Relaxed structures: ZrTaC2

In ZrTaC2, every Ta atom was replaced by Si, Ti or V. Each began in the structure of ZrTaC2, and the atoms and the lattice relaxed within its symmetry.

ZrTaC2 (P4/mmm), relaxed in PBEsol (VASP):
{"group": "P4/mmm", "cell": {"a": 3.221, "c": 4.529}, "sites": [["C", "1b", 0, 0, 0.5], ["C", "1c", 0.5, 0.5, 0], ["Ta", "1a", 0, 0, 0], ["Zr", "1d", 0.5, 0.5, 0.5]]}

ZrTaC2 (P4/mmm), relaxed in PW91 (Quantum ESPRESSO):
{"group": "P4/mmm", "cell": {"a": 3.245, "c": 4.566}, "sites": [["C", "1b", 0, 0, 0.5], ["C", "1c", 0.5, 0.5, 0], ["Ta", "1a", 0, 0, 0], ["Zr", "1d", 0.5, 0.5, 0.5]]}

ZrSiC2 (P4/mmm), unstable to distortion according to a learned potential, relaxed in PW91 (Quantum ESPRESSO):
{"group": "P4/mmm", "cell": {"a": 3.172, "c": 4.556}, "sites": [["C", "1b", 0, 0, 0.5], ["C", "1c", 0.5, 0.5, 0], ["Si", "1a", 0, 0, 0], ["Zr", "1d", 0.5, 0.5, 0.5]]}

ZrSiC2 (P4/mmm), unstable to distortion according to a learned potential, relaxed in r2SCAN (GPAW):
{"group": "P4/mmm", "cell": {"a": 3.167, "c": 4.537}, "sites": [["C", "1b", 0, 0, 0.5], ["C", "1c", 0.5, 0.5, 0], ["Si", "1a", 0, 0, 0], ["Zr", "1d", 0.5, 0.5, 0.5]]}

ZrTiC2 (P4/mmm), relaxed in PBEsol (VASP):
{"group": "P4/mmm", "cell": {"a": 3.191, "c": 4.492}, "sites": [["C", "1b", 0, 0, 0.5], ["C", "1c", 0.5, 0.5, 0], ["Ti", "1a", 0, 0, 0], ["Zr", "1d", 0.5, 0.5, 0.5]]}

ZrTiC2 (P4/mmm), relaxed in PW91 (Quantum ESPRESSO):
{"group": "P4/mmm", "cell": {"a": 3.218, "c": 4.53}, "sites": [["C", "1b", 0, 0, 0.5], ["C", "1c", 0.5, 0.5, 0], ["Ti", "1a", 0, 0, 0], ["Zr", "1d", 0.5, 0.5, 0.5]]}

ZrVC2 (P4/mmm), relaxed in PW91 (Quantum ESPRESSO):
{"group": "P4/mmm", "cell": {"a": 3.174, "c": 4.418}, "sites": [["C", "1b", 0, 0, 0.5], ["C", "1c", 0.5, 0.5, 0], ["V", "1a", 0, 0, 0], ["Zr", "1d", 0.5, 0.5, 0.5]]}

ZrVC2 (P4/mmm), relaxed in r2SCAN (GPAW):
{"group": "P4/mmm", "cell": {"a": 3.174, "c": 4.413}, "sites": [["C", "1b", 0, 0, 0.5], ["C", "1c", 0.5, 0.5, 0], ["V", "1a", 0, 0, 0], ["Zr", "1d", 0.5, 0.5, 0.5]]}

ZrVC2 (P4/mmm), held on the lattice of ZrTaC2, relaxed in PBEsol (VASP):
{"group": "P4/mmm", "cell": {"a": 3.221, "c": 4.529}, "sites": [["C", "1b", 0, 0, 0.5], ["C", "1c", 0.5, 0.5, 0], ["V", "1a", 0, 0, 0], ["Zr", "1d", 0.5, 0.5, 0.5]]}

ZrVC2 (P4/mmm), held on the lattice of ZrTaC2, relaxed in PW91 (Quantum ESPRESSO):
{"group": "P4/mmm", "cell": {"a": 3.245, "c": 4.566}, "sites": [["C", "1b", 0, 0, 0.5], ["C", "1c", 0.5, 0.5, 0], ["V", "1a", 0, 0, 0], ["Zr", "1d", 0.5, 0.5, 0.5]]}

ZrVC2 (P4/mmm), held on the lattice of ZrTaC2, relaxed in r2SCAN (GPAW):
{"group": "P4/mmm", "cell": {"a": 3.242, "c": 4.556}, "sites": [["C", "1b", 0, 0, 0.5], ["C", "1c", 0.5, 0.5, 0], ["V", "1a", 0, 0, 0], ["Zr", "1d", 0.5, 0.5, 0.5]]}
